Trigonal MgLaPtAu from first principles

The starting structure is a calculated one from the Alexandria database (agm005211924).

How was it computed?
The geometry is from r2SCAN (our DFT code, 500 eV cutoff) under symmetry constraints. Values from PBEsol (our DFT code) follow a separate relaxation.

Computing times, on virtual CPUs of a shared AMD EPYC server
Method | k-points | One run
r2SCAN (our DFT code) | 10×10×10 | 60 s on 1 CPU
PBEsol (our DFT code) | 10×10×10 | 37 s on 1 CPU
r2SCAN+SOC (our DFT code) | 10×10×10 | 79 s on 2 CPUs
N12-SX (VASP) | 8×8×8 | not given
HSE06 (our DFT code) | 8×8×8 | 88 s on 4 CPUs
One run is the wall time to compute the 4-atom cell from scratch, at fixed geometry with those k-points, plus any analysis of its bands, orbitals and charges, which differs between methods. N12-SX (VASP) takes its exact exchange from every second k-point along each axis.

The plasma energy is the unscreened one, from the bands' slopes on the Fermi surface, which was sampled on a fine grid of its own, and not on the k-mesh. It is not the plasmon's energy, which is shifted by transitions between bands. Among metals that have been measured, Drude fits to optical data mostly come within 10% of such values for simple and noble metals. They are up to about 40% lower for transition metals and their compounds, and lower still for strongly correlated ones. The mean over directions is a root mean square. Spin-orbit coupling can matter with Au and Pt: in tests on metals with 5d elements, it lowered the plasma energy by 5% typically and 17% at most. The resistivity is only the part that phonons cause in a perfect, ordered crystal, by the Boltzmann equation with harmonic phonons and no thermal expansion. In tests, half of 74 compounds measured 1.1 to 2 times r2SCAN's value, or 1.2 to 2.1 times PBEsol's, in part from their defects. A quarter measured more, carbides often several times as much, and a few about a third less than was computed. Spin-orbit coupling is left out, and can matter with Au or Pt: in tests with Ta, W, Re, Ir and Pt, leaving it out put the resistivity 4 to 36% low. The mean over directions is the inverse of the mean conductivity, and is near a polycrystal's value.

Where are the atoms?
data_MgLaPtAu
_symmetry_space_group_name_H-M 'R3m'
_symmetry_Int_Tables_number 160
_cell_length_a 4.589
_cell_length_b 4.589
_cell_length_c 14.747
_cell_angle_alpha 90
_cell_angle_beta 90
_cell_angle_gamma 120
loop_
_atom_site_label
_atom_site_fract_x
_atom_site_fract_y
_atom_site_fract_z
Mg1 0 0 0.491
La1 0 0 0.0001
Pt1 0 0 0.7854
Au1 0 0 0.2134

What is known of its stability?
At 0 K, r2SCAN finds no imaginary vibration in a supercell of 256 atoms.

What does the calculation predict?
Method | Formation energy (eV/atom) | Volume per atom (Å³) | Resistivity from phonons at 300 K (mean over directions), in μΩ cm | Drude plasma energy (mean over directions), in eV
r2SCAN | −0.937 | 22.42 | 16.6 | 4.49
PBEsol | −0.831 | 21.73 | 15.5 | 4.56

It has no band gap in r2SCAN. It has none in N12-SX or HSE06 either.